Relaxed structures: Cr2As

In Cr2As, one Cr atom in 16 (9-fold site) was replaced by V, Mn or Mo. All runs used one cell of 24 atoms, in which the atoms and the lattice relaxed.

Cr2As (P4/nmm), spin-polarized, relaxed in r2SCAN (doubtful):
{"group": "P4/nmm", "origin": 2, "cell": {"a": 3.824, "c": 6.351}, "sites": [["As", "2c", 0.25, 0.25, 0.7163], ["Cr", "2a", 0.25, 0.75, 0], ["Cr", "2c", 0.25, 0.25, 0.311]]}

V substituting for Cr (9-fold site) in Cr2As (P4/nmm), 1 in 16, spin-polarized, relaxed in r2SCAN (doubtful):
{"group": "I4mm", "cell": {"a": 7.615, "c": 13.101}, "sites": [["As", "2a", 0, 0, 0.3665], ["As", "2a", 0, 0, 0.8693], ["As", "4b", 0, 0.5, 0.3589], ["As", "8c", 0.2483, 0.2483, 0.6371], ["Cr", "2a", 0, 0, 0.6645], ["Cr", "4b", 0, 0.5, 0.169], ["Cr", "8c", 0.241, 0.241, 0.3314], ["Cr", "8d", 0, 0.26, 0.0026], ["Cr", "8d", 0, 0.2651, 0.4992], ["V", "2a", 0, 0, 0.1626]]}

V substituting for Cr (9-fold site) in Cr2As (P4/nmm), 1 in 16, spin-polarized, relaxed in PBEsol (doubtful):
{"group": "I4mm", "cell": {"a": 7.005, "c": 12.48}, "sites": [["As", "2a", 0, 0, 0.3597], ["As", "2a", 0, 0, 0.8591], ["As", "4b", 0, 0.5, 0.3585], ["As", "8c", 0.2488, 0.2488, 0.641], ["Cr", "2a", 0, 0, 0.6657], ["Cr", "4b", 0, 0.5, 0.1657], ["Cr", "8c", 0.2494, 0.2494, 0.8346], ["Cr", "8d", 0, 0.2507, 0.4998], ["Cr", "8d", 0, 0.2515, 0], ["V", "2a", 0, 0, 0.1657]]}

Mn substituting for Cr (9-fold site) in Cr2As (P4/nmm), 1 in 16, spin-polarized, relaxed in r2SCAN (doubtful):
{"group": "I4mm", "cell": {"a": 7.676, "c": 12.668}, "sites": [["As", "2a", 0, 0, 0.3575], ["As", "2a", 0, 0, 0.8589], ["As", "4b", 0, 0.5, 0.3582], ["As", "8c", 0.2458, 0.2458, 0.6417], ["Cr", "2a", 0, 0, 0.6533], ["Cr", "4b", 0, 0.5, 0.1546], ["Cr", "8c", 0.2479, 0.2479, 0.8454], ["Cr", "8d", 0, 0.2498, 0.4982], ["Cr", "8d", 0, 0.2502, 0.0016], ["Mn", "2a", 0, 0, 0.157]]}

Mn substituting for Cr (9-fold site) in Cr2As (P4/nmm), 1 in 16, spin-polarized, relaxed in PBEsol (doubtful):
{"group": "I4mm", "cell": {"a": 7.004, "c": 12.4}, "sites": [["As", "2a", 0, 0, 0.3575], ["As", "2a", 0, 0, 0.8594], ["As", "4b", 0, 0.5, 0.359], ["As", "8c", 0.2498, 0.2498, 0.6413], ["Cr", "2a", 0, 0, 0.6657], ["Cr", "4b", 0, 0.5, 0.1658], ["Cr", "8c", 0.2499, 0.2499, 0.8346], ["Cr", "8d", 0, 0.249, 0.4998], ["Cr", "8d", 0, 0.25, 0.0003], ["Mn", "2a", 0, 0, 0.1639]]}

Mn substituting for Cr (9-fold site) in Cr2As (P4/nmm), 1 in 16, spin-polarized, relaxed in HSE06 (doubtful):
{"group": "I4mm", "cell": {"a": 8.06, "c": 13.472}, "sites": [["As", "2a", 0, 0, 0.3626], ["As", "2a", 0, 0, 0.8678], ["As", "4b", 0, 0.5, 0.3783], ["As", "8c", 0.246, 0.246, 0.6279], ["Cr", "2a", 0, 0, 0.6752], ["Cr", "4b", 0, 0.5, 0.1855], ["Cr", "8c", 0.2391, 0.2391, 0.8188], ["Cr", "8d", 0, 0.2436, 0.4969], ["Cr", "8d", 0, 0.2448, 0.0051], ["Mn", "2a", 0, 0, 0.1721]]}

Mo substituting for Cr (9-fold site) in Cr2As (P4/nmm), 1 in 16, spin-polarized, relaxed in r2SCAN (doubtful):
{"group": "I4mm", "cell": {"a": 7.616, "c": 12.733}, "sites": [["As", "2a", 0, 0, 0.3625], ["As", "2a", 0, 0, 0.8569], ["As", "4b", 0, 0.5, 0.3581], ["As", "8c", 0.2471, 0.2471, 0.141], ["Cr", "2a", 0, 0, 0.6596], ["Cr", "4b", 0, 0.5, 0.1556], ["Cr", "8c", 0.2481, 0.2481, 0.3413], ["Cr", "8d", 0, 0.2491, 0.9978], ["Cr", "8d", 0, 0.2507, 0.5021], ["Mo", "2a", 0, 0, 0.1646]]}

Mo substituting for Cr (9-fold site) in Cr2As (P4/nmm), 1 in 16, spin-polarized, relaxed in PBEsol (doubtful):
{"group": "I4mm", "cell": {"a": 7.038, "c": 12.483}, "sites": [["As", "2a", 0, 0, 0.3642], ["As", "2a", 0, 0, 0.8595], ["As", "4b", 0, 0.5, 0.3582], ["As", "8c", 0.246, 0.246, 0.6402], ["Cr", "2a", 0, 0, 0.6663], ["Cr", "4b", 0, 0.5, 0.1658], ["Cr", "8c", 0.2487, 0.2487, 0.8347], ["Cr", "8d", 0, 0.2518, 0.9994], ["Cr", "8d", 0, 0.253, 0.4997], ["Mo", "2a", 0, 0, 0.1663]]}
